Relaxed structures: SrZnBiF

Biaxial strain was applied to SrZnBiF in the (001) plane. Positive strain is tensile. Indices refer to the conventional cell of the ordered crystal (P4/nmm). The atoms and the rest of the lattice relaxed, so that the only stress is the imposed one.

SrZnBiF (P4/nmm), relaxed in r2SCAN (our DFT code):
{"group": "P4/nmm", "origin": 2, "cell": {"a": 4.369, "c": 9.545}, "sites": [["Bi", "2c", 0.25, 0.25, 0.1839], ["F", "2b", 0.25, 0.75, 0.5], ["Sr", "2c", 0.25, 0.25, 0.6338], ["Zn", "2a", 0.25, 0.75, 0]]}

SrZnBiF (P4/nmm), relaxed in PBEsol (our DFT code):
{"group": "P4/nmm", "origin": 2, "cell": {"a": 4.344, "c": 9.398}, "sites": [["Bi", "2c", 0.25, 0.25, 0.1858], ["F", "2b", 0.25, 0.75, 0.5], ["Sr", "2c", 0.25, 0.25, 0.6346], ["Zn", "2a", 0.25, 0.75, 0]]}

SrZnBiF (P4/nmm), relaxed in N12 (VASP):
{"group": "P4/nmm", "origin": 2, "cell": {"a": 4.353, "c": 9.471}, "sites": [["Bi", "2c", 0.25, 0.25, 0.1871], ["F", "2b", 0.25, 0.75, 0.5], ["Sr", "2c", 0.25, 0.25, 0.6337], ["Zn", "2a", 0.25, 0.75, 0]]}

SrZnBiF (P4/nmm), relaxed in r2SCAN+SOC (our DFT code):
{"group": "P4/nmm", "origin": 2, "cell": {"a": 4.378, "c": 9.506}, "sites": [["Bi", "2c", 0.25, 0.25, 0.1844], ["F", "2b", 0.25, 0.75, 0.5], ["Sr", "2c", 0.25, 0.25, 0.6339], ["Zn", "2a", 0.25, 0.75, 0]]}

SrZnBiF (P4/nmm), +0.5% biaxial strain in the (001) plane, relaxed in r2SCAN (our DFT code):
{"group": "P4/nmm", "origin": 2, "cell": {"a": 4.39, "c": 9.492}, "sites": [["Bi", "2c", 0.25, 0.25, 0.1842], ["F", "2b", 0.25, 0.75, 0.5], ["Sr", "2c", 0.25, 0.25, 0.6333], ["Zn", "2a", 0.25, 0.75, 0]]}

SrZnBiF (P4/nmm), +0.5% biaxial strain in the (001) plane, relaxed in PBEsol (our DFT code):
{"group": "P4/nmm", "origin": 2, "cell": {"a": 4.366, "c": 9.342}, "sites": [["Bi", "2c", 0.25, 0.25, 0.1862], ["F", "2b", 0.25, 0.75, 0.5], ["Sr", "2c", 0.25, 0.25, 0.6341], ["Zn", "2a", 0.25, 0.75, 0]]}

SrZnBiF (P4/nmm), +0.5% biaxial strain in the (001) plane, relaxed in N12 (VASP):
{"group": "P4/nmm", "origin": 2, "cell": {"a": 4.375, "c": 9.416}, "sites": [["Bi", "2c", 0.25, 0.25, 0.1874], ["F", "2b", 0.25, 0.75, 0.5], ["Sr", "2c", 0.25, 0.25, 0.6333], ["Zn", "2a", 0.25, 0.75, 0]]}

SrZnBiF (P4/nmm), +0.5% biaxial strain in the (001) plane, relaxed in r2SCAN+SOC (our DFT code):
{"group": "P4/nmm", "origin": 2, "cell": {"a": 4.4, "c": 9.452}, "sites": [["Bi", "2c", 0.25, 0.25, 0.1847], ["F", "2b", 0.25, 0.75, 0.5], ["Sr", "2c", 0.25, 0.25, 0.6334], ["Zn", "2a", 0.25, 0.75, 0]]}

SrZnBiF (P4/nmm), +0.5% biaxial strain in the (001) plane, relaxed in HSE06 (our DFT code):
{"group": "P4/nmm", "origin": 2, "cell": {"a": 4.4, "c": 9.587}, "sites": [["Bi", "2c", 0.25, 0.25, 0.1833], ["F", "2b", 0.25, 0.75, 0.5], ["Sr", "2c", 0.25, 0.25, 0.6328], ["Zn", "2a", 0.25, 0.75, 0]]}

SrZnBiF (P4/nmm), +1% biaxial strain in the (001) plane, relaxed in r2SCAN (our DFT code):
{"group": "P4/nmm", "origin": 2, "cell": {"a": 4.412, "c": 9.437}, "sites": [["Bi", "2c", 0.25, 0.25, 0.1844], ["F", "2b", 0.25, 0.75, 0.5], ["Sr", "2c", 0.25, 0.25, 0.6328], ["Zn", "2a", 0.25, 0.75, 0]]}

SrZnBiF (P4/nmm), +1% biaxial strain in the (001) plane, relaxed in PBEsol (our DFT code):
{"group": "P4/nmm", "origin": 2, "cell": {"a": 4.388, "c": 9.285}, "sites": [["Bi", "2c", 0.25, 0.25, 0.1866], ["F", "2b", 0.25, 0.75, 0.5], ["Sr", "2c", 0.25, 0.25, 0.6335], ["Zn", "2a", 0.25, 0.75, 0]]}

SrZnBiF (P4/nmm), +1% biaxial strain in the (001) plane, relaxed in N12 (VASP):
{"group": "P4/nmm", "origin": 2, "cell": {"a": 4.397, "c": 9.362}, "sites": [["Bi", "2c", 0.25, 0.25, 0.1878], ["F", "2b", 0.25, 0.75, 0.5], ["Sr", "2c", 0.25, 0.25, 0.6328], ["Zn", "2a", 0.25, 0.75, 0]]}

SrZnBiF (P4/nmm), +1% biaxial strain in the (001) plane, relaxed in r2SCAN+SOC (our DFT code):
{"group": "P4/nmm", "origin": 2, "cell": {"a": 4.421, "c": 9.398}, "sites": [["Bi", "2c", 0.25, 0.25, 0.1851], ["F", "2b", 0.25, 0.75, 0.5], ["Sr", "2c", 0.25, 0.25, 0.6329], ["Zn", "2a", 0.25, 0.75, 0]]}

SrZnBiF (P4/nmm), +1% biaxial strain in the (001) plane, relaxed in HSE06 (our DFT code):
{"group": "P4/nmm", "origin": 2, "cell": {"a": 4.422, "c": 9.541}, "sites": [["Bi", "2c", 0.25, 0.25, 0.1837], ["F", "2b", 0.25, 0.75, 0.5], ["Sr", "2c", 0.25, 0.25, 0.6321], ["Zn", "2a", 0.25, 0.75, 0]]}

SrZnBiF (P4/nmm), +1.5% biaxial strain in the (001) plane, relaxed in r2SCAN (our DFT code):
{"group": "P4/nmm", "origin": 2, "cell": {"a": 4.434, "c": 9.377}, "sites": [["Bi", "2c", 0.25, 0.25, 0.1845], ["F", "2b", 0.25, 0.75, 0.5], ["Sr", "2c", 0.25, 0.25, 0.6323], ["Zn", "2a", 0.25, 0.75, 0]]}

SrZnBiF (P4/nmm), +1.5% biaxial strain in the (001) plane, relaxed in PBEsol (our DFT code):
{"group": "P4/nmm", "origin": 2, "cell": {"a": 4.409, "c": 9.229}, "sites": [["Bi", "2c", 0.25, 0.25, 0.1869], ["F", "2b", 0.25, 0.75, 0.5], ["Sr", "2c", 0.25, 0.25, 0.633], ["Zn", "2a", 0.25, 0.75, 0]]}

SrZnBiF (P4/nmm), +1.5% biaxial strain in the (001) plane, relaxed in N12 (VASP):
{"group": "P4/nmm", "origin": 2, "cell": {"a": 4.419, "c": 9.306}, "sites": [["Bi", "2c", 0.25, 0.25, 0.1882], ["F", "2b", 0.25, 0.75, 0.5], ["Sr", "2c", 0.25, 0.25, 0.6324], ["Zn", "2a", 0.25, 0.75, 0]]}

SrZnBiF (P4/nmm), +1.5% biaxial strain in the (001) plane, relaxed in r2SCAN+SOC (our DFT code):
{"group": "P4/nmm", "origin": 2, "cell": {"a": 4.443, "c": 9.344}, "sites": [["Bi", "2c", 0.25, 0.25, 0.1854], ["F", "2b", 0.25, 0.75, 0.5], ["Sr", "2c", 0.25, 0.25, 0.6323], ["Zn", "2a", 0.25, 0.75, 0]]}

SrZnBiF (P4/nmm), +1.5% biaxial strain in the (001) plane, relaxed in HSE06 (our DFT code):
{"group": "P4/nmm", "origin": 2, "cell": {"a": 4.443, "c": 9.496}, "sites": [["Bi", "2c", 0.25, 0.25, 0.1841], ["F", "2b", 0.25, 0.75, 0.5], ["Sr", "2c", 0.25, 0.25, 0.6314], ["Zn", "2a", 0.25, 0.75, 0]]}

SrZnBiF (P4/nmm), +1.5% biaxial strain in the (001) plane, other dimensions held, relaxed in r2SCAN (our DFT code):
{"group": "P4/nmm", "origin": 2, "cell": {"a": 4.434, "c": 9.545}, "sites": [["Bi", "2c", 0.25, 0.25, 0.1827], ["F", "2b", 0.25, 0.75, 0.5], ["Sr", "2c", 0.25, 0.25, 0.6318], ["Zn", "2a", 0.25, 0.75, 0]]}

SrZnBiF (P4/nmm), +1.5% biaxial strain in the (001) plane, other dimensions held, relaxed in PBEsol (our DFT code):
{"group": "P4/nmm", "origin": 2, "cell": {"a": 4.409, "c": 9.398}, "sites": [["Bi", "2c", 0.25, 0.25, 0.1848], ["F", "2b", 0.25, 0.75, 0.5], ["Sr", "2c", 0.25, 0.25, 0.6324], ["Zn", "2a", 0.25, 0.75, 0]]}

SrZnBiF (P4/nmm), +1.5% biaxial strain in the (001) plane, other dimensions held, relaxed in N12 (VASP):
{"group": "P4/nmm", "origin": 2, "cell": {"a": 4.419, "c": 9.47}, "sites": [["Bi", "2c", 0.25, 0.25, 0.1861], ["F", "2b", 0.25, 0.75, 0.5], ["Sr", "2c", 0.25, 0.25, 0.6315], ["Zn", "2a", 0.25, 0.75, 0]]}

SrZnBiF (P4/nmm), +1.5% biaxial strain in the (001) plane, other dimensions held, relaxed in r2SCAN+SOC (our DFT code):
{"group": "P4/nmm", "origin": 2, "cell": {"a": 4.443, "c": 9.506}, "sites": [["Bi", "2c", 0.25, 0.25, 0.1834], ["F", "2b", 0.25, 0.75, 0.5], ["Sr", "2c", 0.25, 0.25, 0.6318], ["Zn", "2a", 0.25, 0.75, 0]]}

SrZnBiF (P4/nmm), +1.5% biaxial strain in the (001) plane, other dimensions held, relaxed in HSE06 (our DFT code):
{"group": "P4/nmm", "origin": 2, "cell": {"a": 4.443, "c": 9.637}, "sites": [["Bi", "2c", 0.25, 0.25, 0.1823], ["F", "2b", 0.25, 0.75, 0.5], ["Sr", "2c", 0.25, 0.25, 0.6312], ["Zn", "2a", 0.25, 0.75, 0]]}
